Relaxed structures: PdS2Cl6

In PdS2Cl6, every Cl atom was replaced by F, Br or I. Each began in the structure of PdS2Cl6, and the atoms and the lattice relaxed within its symmetry.

PdS2Cl6 (P-1), relaxed in rev-vdW-DF2 (VASP):
{"group": "P-1", "cell": {"a": 4.318, "b": 6.689, "c": 8.151, "alpha": 104.18, "beta": 98.06, "gamma": 93.66}, "sites": [["Cl", "2i", 0.0869, 0.5004, 0.2179], ["Cl", "2i", 0.2611, 0.1939, 0.4498], ["Cl", "2i", 0.312, 0.1421, 0.8382], ["Pd", "1a", 0, 0, 0], ["S", "2i", 0.3196, 0.2405, 0.2173]]}

PdS2Br6 (P-1), relaxed in rev-vdW-DF2 (VASP):
{"group": "P-1", "cell": {"a": 4.378, "b": 7.106, "c": 8.67, "alpha": 104.14, "beta": 100.35, "gamma": 93.97}, "sites": [["Br", "2i", 0.0444, 0.5011, 0.2074], ["Br", "2i", 0.2487, 0.1898, 0.4566], ["Br", "2i", 0.318, 0.1643, 0.8503], ["Pd", "1a", 0, 0, 0], ["S", "2i", 0.3007, 0.236, 0.2167]]}

PdS2Br6 (P-1), held on the lattice of PdS2Cl6, relaxed in rev-vdW-DF2 (VASP):
{"group": "P-1", "cell": {"a": 4.318, "b": 6.69, "c": 8.155, "alpha": 104.2, "beta": 98.03, "gamma": 93.64}, "sites": [["Br", "2i", 0.0503, 0.5137, 0.2131], ["Br", "2i", 0.2646, 0.1928, 0.4695], ["Br", "2i", 0.3408, 0.1562, 0.8377], ["Pd", "1a", 0, 0, 0], ["S", "2i", 0.3255, 0.24, 0.2157]]}
